SrZn4Ge3 (P4/mmm)

The starting structure is a calculated one from the Alexandria database (agm006091476).

How was it computed?
Our DFT code relaxed the cell in r2SCAN, with our DFT code's soft PAW datasets, plane waves to 500 eV, Gaussian smearing of 0.1 eV. A copy was also relaxed with the hybrid HSE06 (our DFT code), PBEsol (our DFT code) and the hybrid HSE12s+SOC (our DFT code).

Computing times, on virtual CPUs of a shared AMD EPYC server
Method | k-points | One run
r2SCAN (our DFT code) | 9×9×5 | 48 s on 1 CPU
PBEsol (our DFT code) | 9×9×5 | 38 s on 1 CPU
MS-PBEl (VASP) | 9×9×5 | not given
r2SCAN+D3(BJ) (our DFT code) | 9×9×5 | 30 s on 1 CPU
HSE06 (our DFT code) | 7×7×4 | 47 s on 4 CPUs
HSE12s+SOC (our DFT code) | 7×7×4 | 84 s on 16 CPUs
One run is the wall time to compute the 8-atom cell from scratch, at fixed geometry with those k-points, plus any analysis of its bands, orbitals and charges, which differs between methods.

HSE06 tends to make a metal's bands too wide and its moments too large, so a GGA is often nearer to measurement. HSE12s+SOC tends to make a metal's bands too wide and its moments too large, so a GGA is often nearer to measurement. HSE12s is a refit of the screened hybrid HSE06, with more exact exchange of half the range. The density of states is a broadened average over interpolated bands, and can be 20% or more from the value at the Fermi level itself.

Where are the atoms?
The crystal is tetragonal (P4/mmm). Its primitive cell in JSON:
{"lattice_angstrom": [[4.4164, 0.0, 0.0], [0.0, 4.4164, 0.0], [0.0, 0.0, 7.8936]], "species": ["Zn", "Zn", "Zn", "Zn", "Ge", "Ge", "Ge", "Sr"], "fractional": [[0.0, 0.5, 0.324], [0.0, 0.5, 0.676], [0.5, 0.0, 0.324], [0.5, 0.0, 0.676], [0.0, 0.0, 0.5], [0.5, 0.5, 0.1592], [0.5, 0.5, 0.8408], [0.0, 0.0, 0.0]]}

What does the calculation predict?
Property | r2SCAN | HSE06 | PBEsol | HSE12s+SOC
Formation energy (eV/atom) | −0.242 | −0.228 | −0.224 | n/a
Volume per atom (Å³) | 19.24 | 19.69 | 18.90 | 19.79
Bulk modulus (GPa) | 68 | 63 | 67 | n/a
Density of states at E_F (states/eV per atom) | 0.21 | 0.13 | 0.23 | 0.13
Shear modulus (GPa) | 30 | 34 | 23 | n/a
Debye temperature from elasticity (K) | 277 | 292 | 243 | n/a
Highest phonon at Γ (cm⁻¹) | n/a | 239 | 229 | n/a

It has no band gap in r2SCAN. It has none in HSE06 or HSE12s+SOC either.

What is known of its stability?
At 0 K, PBEsol finds a vibration that is very soft or unstable.